Relaxed structures: In2Ga3Al3N8

The amount of As in In2Ga3Al3N8 was varied, by putting it in place of one N atom (site 1 of 8) in cells of 64 and 16 atoms. In each cell the atoms and the lattice relaxed.

In2Ga3Al3N8 (R3m), relaxed in r2SCAN+rVV10:
{"group": "R3m", "cell": {"a": 3.007, "c": 59.447}, "sites": [["Al", "3a", 0, 0, 0.439], ["Al", "3a", 0, 0, 0.8113], ["Al", "3a", 0, 0, 0.9381], ["Ga", "3a", 0, 0, 0.3112], ["Ga", "3a", 0, 0, 0.565], ["Ga", "3a", 0, 0, 0.6853], ["In", "3a", 0, 0, 0.0626], ["In", "3a", 0, 0, 0.1876], ["N", "3a", 0, 0, 0.1251], ["N", "3a", 0, 0, 0.2523], ["N", "3a", 0, 0, 0.3718], ["N", "3a", 0, 0, 0.4965], ["N", "3a", 0, 0, 0.6238], ["N", "3a", 0, 0, 0.7537], ["N", "3a", 0, 0, 0.8785], ["N", "3a", 0, 0, 0.9982]]}

As substituting for N (site 1 of 8) in In2Ga3Al3N8 (R3m), 3.12% As, relaxed in r2SCAN:
{"group": "R3m", "cell": {"a": 6.083, "c": 60.231}, "sites": [["Al", "3a", 0, 0, 0.4399], ["Al", "3a", 0, 0, 0.8117], ["Al", "3a", 0, 0, 0.9374], ["Al", "9b", 0.0001, 0.5, 0.44], ["Al", "9b", 0.009, 0.5045, 0.9365], ["Al", "9b", 0.1672, 0.3344, 0.145], ["As", "3a", 0, 0, 0.999], ["Ga", "3a", 0, 0, 0.3114], ["Ga", "3a", 0, 0, 0.5644], ["Ga", "3a", 0, 0, 0.6849], ["Ga", "9b", 0.0015, 0.5008, 0.564], ["Ga", "9b", 0.0232, 0.5116, 0.3089], ["Ga", "9b", 0.1764, 0.3528, 0.0212], ["In", "3a", 0, 0, 0.0632], ["In", "3a", 0, 0, 0.1875], ["In", "9b", 0.0004, 0.5002, 0.1874], ["In", "9b", 0.1695, 0.339, 0.3978], ["N", "3a", 0, 0, 0.1255], ["N", "3a", 0, 0, 0.2506], ["N", "3a", 0, 0, 0.3722], ["N", "3a", 0, 0, 0.4967], ["N", "3a", 0, 0, 0.6223], ["N", "3a", 0, 0, 0.7557], ["N", "3a", 0, 0, 0.8778], ["N", "9b", 0.0007, 0.5003, 0.2513], ["N", "9b", 0.0015, 0.5008, 0.1258], ["N", "9b", 0.0088, 0.5044, 0.374], ["N", "9b", 0.1667, 0.3334, 0.8299], ["N", "9b", 0.1668, 0.3336, 0.2111], ["N", "9b", 0.1671, 0.3342, 0.0879], ["N", "9b", 0.1693, 0.3386, 0.9552], ["N", "9b", 0.1698, 0.3396, 0.3306]]}

As substituting for N (site 1 of 8) in In2Ga3Al3N8 (R3m), 3.12% As, relaxed in PBEsol:
{"group": "R3m", "cell": {"a": 6.084, "c": 60.274}, "sites": [["Al", "3a", 0, 0, 0.4399], ["Al", "3a", 0, 0, 0.8117], ["Al", "3a", 0, 0, 0.9374], ["Al", "9b", 0.0088, 0.5044, 0.9364], ["Al", "9b", 0.1667, 0.3334, 0.7733], ["Al", "9b", 0.1672, 0.3344, 0.1451], ["As", "3a", 0, 0, 0.999], ["Ga", "3a", 0, 0, 0.3115], ["Ga", "3a", 0, 0, 0.5643], ["Ga", "3a", 0, 0, 0.6848], ["Ga", "9b", 0.0016, 0.5008, 0.564], ["Ga", "9b", 0.0232, 0.5116, 0.3087], ["Ga", "9b", 0.1764, 0.3529, 0.0213], ["In", "3a", 0, 0, 0.0633], ["In", "3a", 0, 0, 0.1875], ["In", "9b", 0.0004, 0.5002, 0.1874], ["In", "9b", 0.1696, 0.3392, 0.3979], ["N", "3a", 0, 0, 0.1255], ["N", "3a", 0, 0, 0.2506], ["N", "3a", 0, 0, 0.3724], ["N", "3a", 0, 0, 0.4967], ["N", "3a", 0, 0, 0.622], ["N", "3a", 0, 0, 0.7559], ["N", "3a", 0, 0, 0.8778], ["N", "9b", 0.0004, 0.5002, 0.2512], ["N", "9b", 0.0016, 0.5008, 0.1258], ["N", "9b", 0.0091, 0.5046, 0.3739], ["N", "9b", 0.1667, 0.3335, 0.8299], ["N", "9b", 0.1668, 0.3337, 0.2112], ["N", "9b", 0.167, 0.334, 0.088], ["N", "9b", 0.1694, 0.3388, 0.9552], ["N", "9b", 0.1699, 0.3399, 0.3305]]}

As substituting for N (site 1 of 8) in In2Ga3Al3N8 (R3m), 3.12% As, relaxed in r2SCAN+rVV10:
{"group": "R3m", "cell": {"a": 6.072, "c": 60.109}, "sites": [["Al", "3a", 0, 0, 0.0626], ["Al", "3a", 0, 0, 0.1883], ["Al", "3a", 0, 0, 0.5602], ["Al", "9b", 0.0001, 0.5, 0.5601], ["Al", "9b", 0.001, 0.5005, 0.1883], ["Al", "9b", 0.1711, 0.3422, 0.3969], ["As", "3a", 0, 0, 0.001], ["Ga", "3a", 0, 0, 0.3151], ["Ga", "3a", 0, 0, 0.4356], ["Ga", "3a", 0, 0, 0.6886], ["Ga", "9b", 0.0199, 0.5099, 0.3122], ["Ga", "9b", 0.1674, 0.3348, 0.7693], ["Ga", "9b", 0.178, 0.356, 0.0244], ["In", "3a", 0, 0, 0.8125], ["In", "3a", 0, 0, 0.9368], ["In", "9b", 0.0056, 0.5028, 0.9356], ["In", "9b", 0.1669, 0.3337, 0.1459], ["N", "3a", 0, 0, 0.1221], ["N", "3a", 0, 0, 0.2443], ["N", "3a", 0, 0, 0.3777], ["N", "3a", 0, 0, 0.5033], ["N", "3a", 0, 0, 0.6277], ["N", "3a", 0, 0, 0.7494], ["N", "3a", 0, 0, 0.8745], ["N", "9b", 0.0001, 0.5, 0.5034], ["N", "9b", 0.0003, 0.5002, 0.1222], ["N", "9b", 0.0007, 0.5004, 0.2455], ["N", "9b", 0.0053, 0.5027, 0.378], ["N", "9b", 0.0059, 0.503, 0.0027], ["N", "9b", 0.167, 0.334, 0.0821], ["N", "9b", 0.1674, 0.3348, 0.2075], ["N", "9b", 0.1711, 0.3422, 0.9594]]}

As substituting for N (site 1 of 8) in In2Ga3Al3N8 (R3m), 3.12% As, relaxed in HSE06:
{"group": "R3m", "cell": {"a": 6.072, "c": 59.99}, "sites": [["Al", "3a", 0, 0, 0.4398], ["Al", "3a", 0, 0, 0.8117], ["Al", "3a", 0, 0, 0.9375], ["Al", "9b", 0.0092, 0.5046, 0.9365], ["Al", "9b", 0.1667, 0.3335, 0.7732], ["Al", "9b", 0.1672, 0.3344, 0.145], ["As", "3a", 0, 0, 0.9991], ["Ga", "3a", 0, 0, 0.3114], ["Ga", "3a", 0, 0, 0.5644], ["Ga", "3a", 0, 0, 0.685], ["Ga", "9b", 0.0015, 0.5007, 0.564], ["Ga", "9b", 0.0231, 0.5115, 0.309], ["Ga", "9b", 0.177, 0.3541, 0.021], ["In", "3a", 0, 0, 0.0631], ["In", "3a", 0, 0, 0.1874], ["In", "9b", 0.0004, 0.5002, 0.1874], ["In", "9b", 0.1695, 0.339, 0.3978], ["N", "3a", 0, 0, 0.1255], ["N", "3a", 0, 0, 0.2506], ["N", "3a", 0, 0, 0.3723], ["N", "3a", 0, 0, 0.4968], ["N", "3a", 0, 0, 0.6225], ["N", "3a", 0, 0, 0.7556], ["N", "3a", 0, 0, 0.8778], ["N", "9b", 0.0009, 0.5004, 0.2513], ["N", "9b", 0.0015, 0.5007, 0.1258], ["N", "9b", 0.0088, 0.5044, 0.374], ["N", "9b", 0.1667, 0.3334, 0.83], ["N", "9b", 0.1668, 0.3337, 0.211], ["N", "9b", 0.1671, 0.3342, 0.0877], ["N", "9b", 0.1692, 0.3384, 0.3308], ["N", "9b", 0.1694, 0.3387, 0.9554]]}

As substituting for N (site 1 of 8) in In2Ga3Al3N8 (R3m), 12.5% As, relaxed in r2SCAN:
16
Lattice="3.0539 0 0 -1.5269 -2.6447 0 0 1.7631 -21.5478" pbc="T T T"
Ga 0 0 -19.585
N 1.527 0.882 -18.451
In 1.527 -0.882 -16.951
N 0 0 -15.497
Al 1.527 0.882 -14.394
N 1.527 -0.882 -13.237
Al 0 0 -12.08
N 1.527 0.882 -10.975
In 1.527 -0.882 -9.529
N 0 0 -8.092
Ga 0 -1.763 -6.923
N 1.527 -0.882 -5.677
Al 0 0 -4.557
N 0 -1.763 -3.417
Ga 1.527 -0.882 -2.176
As 0 0 -0.068

As substituting for N (site 1 of 8) in In2Ga3Al3N8 (R3m), 12.5% As, relaxed in PBEsol:
16
Lattice="3.0504 0 0 -1.5252 -2.6417 0 0 1.7612 -21.6186" pbc="T T T"
Ga 0 0 -19.625
N 1.525 0.881 -18.511
In 1.525 -0.881 -16.989
N 0 0 -15.535
Al 1.525 0.881 -14.43
N 1.525 -0.881 -13.277
Al 0 0 -12.114
N 1.525 0.881 -11.016
In 1.525 -0.881 -9.564
N 0 0 -8.117
Ga 0 -1.761 -6.957
N 1.525 -0.881 -5.693
Al 0 0 -4.591
N 0 -1.761 -3.431
Ga 1.525 -0.881 -2.206
As 0 0 -0.083

As substituting for N (site 1 of 8) in In2Ga3Al3N8 (R3m), 12.5% As, relaxed in r2SCAN+rVV10:
16
Lattice="3.0477 0 0 -1.5239 -2.6394 0 0 1.7596 -21.4888" pbc="T T T"
Ga 0 0 -19.539
N 1.524 0.88 -18.407
In 1.524 -0.88 -16.911
N 0 0 -15.46
Al 1.524 0.88 -14.358
N 1.524 -0.88 -13.202
Al 0 0 -12.047
N 1.524 0.88 -10.944
In 1.524 -0.88 -9.5
N 0 0 -8.067
Ga 0 -1.76 -6.901
N 1.524 -0.88 -5.656
Al 0 0 -4.54
N 0 -1.76 -3.398
Ga 1.524 -0.88 -2.163
As 0 0 -0.072

As substituting for N (site 1 of 8) in In2Ga3Al3N8 (R3m), 12.5% As, relaxed in HSE06:
16
Lattice="3.0464 0 0 -1.5232 -2.6383 0 0 1.7588 -21.455" pbc="T T T"
Ga 0 0 -19.509
N 1.523 0.879 -18.368
In 1.523 -0.879 -16.883
N 0 0 -15.441
Al 1.523 0.879 -14.335
N 1.523 -0.879 -13.182
Al 0 0 -12.03
N 1.523 0.879 -10.923
In 1.523 -0.879 -9.488
N 0 0 -8.063
Ga 0 -1.759 -6.89
N 1.523 -0.879 -5.656
Al 0 0 -4.53
N 0 -1.759 -3.393
Ga 1.523 -0.879 -2.153
As 0 0 -0.069
